ZrFe4Co (R3m)

This crystal was modelled from ZrCo5 (F-43m) by replacing 80% of the Co by Fe in an ordered pattern.

How was it computed?
r2SCAN: meta-GGA DFT, gave the structure
PBEsol: plane-wave DFT, relaxed for itself
MACE-MPA-0: machine-learned potential, relaxed for itself

Computing times, on virtual CPUs of a shared AMD EPYC server
Method | k-points | One run
r2SCAN | 10×10×10 | 2.7 min on 1 CPU
PBEsol | 10×10×10 | 1.9 min on 1 CPU
MACE-MPA-0 | n/a | under 1 s on 1 CPU
PBEsol+DMFT (w2dynamics) | 10×10×10 | not given
One run is the wall time to compute the 6-atom cell from scratch, at fixed geometry with those k-points, plus any analysis of its bands, orbitals and charges, which differs between methods. DMFT's k-points and times are for primitive cells, which can have fewer atoms, and one run covers its bands and all the iterations of its loop.

r2SCAN tends to overstate a metal's moments. Bulk ZrFe4Co was computed with parallel spins. At its relaxed geometry under PBEsol, one antiparallel start ends about 155 meV per magnetic atom higher, and no other order was tried.

What does the calculation predict?
Property | Method and value
Formation energy (eV/atom) | r2SCAN gives −0.150, PBEsol gives −0.147, MACE-MPA-0 gives −0.123
Spin moment per atom (μB) | r2SCAN gives 1.90, PBEsol gives 1.62
Volume per atom (Å³) | r2SCAN gives 13.42, PBEsol gives 12.60, MACE-MPA-0 gives 13.41
Bulk modulus (GPa) | PBEsol gives 176, MACE-MPA-0 gives 164

It has no band gap in r2SCAN. Dynamical mean-field theory (PBEsol+DMFT in w2dynamics; U = 7.3 eV and J = 0.88 eV on Co d; U = 6.6 eV and J = 0.82 eV on Fe d) describes the paramagnet at 600 K. Such results depend on U and J. The paramagnet is a bad metal, in which d electrons of Fe scatter too strongly to form quasiparticles, so it has no mass enhancement. It has unscreened d moments of up to 2.6 μB.

What is known of its stability?
At 0 K, r2SCAN finds no imaginary vibration at the zone centre. Its r2SCAN energy of mixing from ZrCo5 and ZrFe5 in the F-43m structure is −30 meV/atom.

Where are the atoms?
The crystal is trigonal (R3m). Its primitive cell in JSON:
{"lattice_angstrom": [[0.0352, 3.4095, 3.4095], [3.4447, 0.0, 3.4447], [3.4447, 3.4447, 0.0]], "species": ["Fe", "Fe", "Fe", "Fe", "Co", "Zr"], "fractional": [[0.7515, 0.7495, 0.7495], [0.3751, 0.873, 0.3759], [0.3751, 0.3759, 0.873], [0.3751, 0.3759, 0.3759], [0.8737, 0.3754, 0.3754], [0.9995, 0.0002, 0.0002]]}